Relaxed structures: MgMnSn

In MgMnSn, one Mg atom in 8 was replaced by Ca, Zn or Cd. All runs used one cell of 24 atoms, in which the atoms and the lattice relaxed.

MgMnSn (P4/nmm), spin-polarized, relaxed in r2SCAN:
{"group": "P4/nmm", "origin": 2, "cell": {"a": 4.307, "c": 6.858}, "sites": [["Mg", "2c", 0.25, 0.25, 0.3145], ["Mn", "2a", 0.25, 0.75, 0], ["Sn", "2c", 0.25, 0.25, 0.7389]]}

MgMnSn (P4/nmm), spin-polarized, relaxed in PBEsol:
{"group": "P4/nmm", "origin": 2, "cell": {"a": 4.094, "c": 6.692}, "sites": [["Mg", "2c", 0.25, 0.25, 0.3059], ["Mn", "2a", 0.25, 0.75, 0], ["Sn", "2c", 0.25, 0.25, 0.7453]]}

MgMnSn (P4/nmm), spin-polarized, relaxed in HSEsol:
{"group": "P4/nmm", "origin": 2, "cell": {"a": 4.302, "c": 6.934}, "sites": [["Mg", "2c", 0.25, 0.25, 0.3234], ["Mn", "2a", 0.25, 0.75, 0], ["Sn", "2c", 0.25, 0.25, 0.7386]]}

Ca substituting for Mg in MgMnSn (P4/nmm), 1 in 8, spin-polarized, relaxed in r2SCAN:
{"group": "I4mm", "cell": {"a": 8.685, "c": 13.884}, "sites": [["Ca", "2a", 0, 0, 0.168], ["Mg", "2a", 0, 0, 0.6594], ["Mg", "4b", 0, 0.5, 0.1558], ["Mg", "8c", 0.249, 0.249, 0.3415], ["Mn", "8d", 0, 0.2585, 0.5003], ["Mn", "8d", 0, 0.2629, 0.998], ["Sn", "2a", 0, 0, 0.3856], ["Sn", "2a", 0, 0, 0.8795], ["Sn", "4b", 0, 0.5, 0.3634], ["Sn", "8c", 0.247, 0.247, 0.6275]]}

Ca substituting for Mg in MgMnSn (P4/nmm), 1 in 8, spin-polarized, relaxed in PBEsol:
{"group": "I4mm", "cell": {"a": 8.246, "c": 13.566}, "sites": [["Ca", "2a", 0, 0, 0.1714], ["Mg", "2a", 0, 0, 0.6506], ["Mg", "4b", 0, 0.5, 0.153], ["Mg", "8c", 0.2498, 0.2498, 0.8458], ["Mn", "8d", 0, 0.2687, 0.998], ["Mn", "8d", 0, 0.2696, 0.4991], ["Sn", "2a", 0, 0, 0.3984], ["Sn", "2a", 0, 0, 0.8878], ["Sn", "4b", 0, 0.5, 0.3613], ["Sn", "8c", 0.2475, 0.2475, 0.6229]]}

Ca substituting for Mg in MgMnSn (P4/nmm), 1 in 8, spin-polarized, relaxed in HSEsol:
{"group": "I4mm", "cell": {"a": 8.663, "c": 14.029}, "sites": [["Ca", "2a", 0, 0, 0.1697], ["Mg", "2a", 0, 0, 0.6641], ["Mg", "4b", 0, 0.5, 0.1597], ["Mg", "8c", 0.2489, 0.2489, 0.3371], ["Mn", "8d", 0, 0.2539, 0.5007], ["Mn", "8d", 0, 0.2582, 0.9981], ["Sn", "2a", 0, 0, 0.3818], ["Sn", "2a", 0, 0, 0.8751], ["Sn", "4b", 0, 0.5, 0.366], ["Sn", "8c", 0.247, 0.247, 0.6285]]}

Zn substituting for Mg in MgMnSn (P4/nmm), 1 in 8, spin-polarized, relaxed in r2SCAN:
{"group": "I4mm", "cell": {"a": 8.614, "c": 13.542}, "sites": [["Mg", "2a", 0, 0, 0.6556], ["Mg", "4b", 0, 0.5, 0.1588], ["Mg", "8c", 0.2479, 0.2479, 0.8446], ["Mn", "8d", 0, 0.242, 0.4985], ["Mn", "8d", 0, 0.2436, 0.003], ["Sn", "2a", 0, 0, 0.3546], ["Sn", "2a", 0, 0, 0.8665], ["Sn", "4b", 0, 0.5, 0.3747], ["Sn", "8c", 0.25, 0.25, 0.6322], ["Zn", "2a", 0, 0, 0.1432]]}

Zn substituting for Mg in MgMnSn (P4/nmm), 1 in 8, spin-polarized, relaxed in PBEsol:
{"group": "I4mm", "cell": {"a": 8.169, "c": 13.259}, "sites": [["Mg", "2a", 0, 0, 0.6534], ["Mg", "4b", 0, 0.5, 0.152], ["Mg", "8c", 0.2484, 0.2484, 0.849], ["Mn", "8d", 0, 0.235, 0.4987], ["Mn", "8d", 0, 0.2373, 0.0018], ["Sn", "2a", 0, 0, 0.354], ["Sn", "2a", 0, 0, 0.8655], ["Sn", "4b", 0, 0.5, 0.3824], ["Sn", "8c", 0.2485, 0.2485, 0.1299], ["Zn", "2a", 0, 0, 0.1411]]}

Zn substituting for Mg in MgMnSn (P4/nmm), 1 in 8, spin-polarized, relaxed in HSE06:
{"group": "I4mm", "cell": {"a": 8.696, "c": 13.858}, "sites": [["Mg", "2a", 0, 0, 0.6605], ["Mg", "4b", 0, 0.5, 0.1631], ["Mg", "8c", 0.2479, 0.2479, 0.8399], ["Mn", "8d", 0, 0.2467, 0.4987], ["Mn", "8d", 0, 0.2469, 0.0024], ["Sn", "2a", 0, 0, 0.3574], ["Sn", "2a", 0, 0, 0.8674], ["Sn", "4b", 0, 0.5, 0.3706], ["Sn", "8c", 0.2496, 0.2496, 0.6331], ["Zn", "2a", 0, 0, 0.151]]}

Zn substituting for Mg in MgMnSn (P4/nmm), 1 in 8, spin-polarized, relaxed in HSEsol:
{"group": "I4mm", "cell": {"a": 8.595, "c": 13.717}, "sites": [["Mg", "2a", 0, 0, 0.6596], ["Mg", "4b", 0, 0.5, 0.1633], ["Mg", "8c", 0.248, 0.248, 0.8403], ["Mn", "8d", 0, 0.2453, 0.4987], ["Mn", "8d", 0, 0.2457, 0.0025], ["Sn", "2a", 0, 0, 0.3565], ["Sn", "2a", 0, 0, 0.8673], ["Sn", "4b", 0, 0.5, 0.3722], ["Sn", "8c", 0.2498, 0.2498, 0.1326], ["Zn", "2a", 0, 0, 0.1489]]}

Cd substituting for Mg in MgMnSn (P4/nmm), 1 in 8, spin-polarized, relaxed in r2SCAN:
{"group": "I4mm", "cell": {"a": 8.639, "c": 13.661}, "sites": [["Cd", "2a", 0, 0, 0.1554], ["Mg", "2a", 0, 0, 0.6562], ["Mg", "4b", 0, 0.5, 0.1571], ["Mg", "8c", 0.249, 0.249, 0.8433], ["Mn", "8d", 0, 0.2493, 0.0006], ["Mn", "8d", 0, 0.2512, 0.4995], ["Sn", "2a", 0, 0, 0.3697], ["Sn", "2a", 0, 0, 0.8683], ["Sn", "4b", 0, 0.5, 0.3695], ["Sn", "8c", 0.2478, 0.2478, 0.631]]}

Cd substituting for Mg in MgMnSn (P4/nmm), 1 in 8, spin-polarized, relaxed in PBEsol:
{"group": "I4mm", "cell": {"a": 8.21, "c": 13.344}, "sites": [["Cd", "2a", 0, 0, 0.1534], ["Mg", "2a", 0, 0, 0.6526], ["Mg", "4b", 0, 0.5, 0.1522], ["Mg", "8c", 0.2493, 0.2493, 0.8478], ["Mn", "8d", 0, 0.2489, 0.0003], ["Mn", "8d", 0, 0.2491, 0.4992], ["Sn", "2a", 0, 0, 0.3711], ["Sn", "2a", 0, 0, 0.8715], ["Sn", "4b", 0, 0.5, 0.3729], ["Sn", "8c", 0.2485, 0.2485, 0.6279]]}

Cd substituting for Mg in MgMnSn (P4/nmm), 1 in 8, spin-polarized, relaxed in HSEsol:
{"group": "I4mm", "cell": {"a": 8.626, "c": 13.81}, "sites": [["Cd", "2a", 0, 0, 0.1582], ["Mg", "2a", 0, 0, 0.661], ["Mg", "4b", 0, 0.5, 0.1615], ["Mg", "8c", 0.2487, 0.2487, 0.8392], ["Mn", "8d", 0, 0.2492, 0.001], ["Mn", "8d", 0, 0.2498, 0.4992], ["Sn", "2a", 0, 0, 0.3669], ["Sn", "2a", 0, 0, 0.8687], ["Sn", "4b", 0, 0.5, 0.3697], ["Sn", "8c", 0.2479, 0.2479, 0.6313]]}
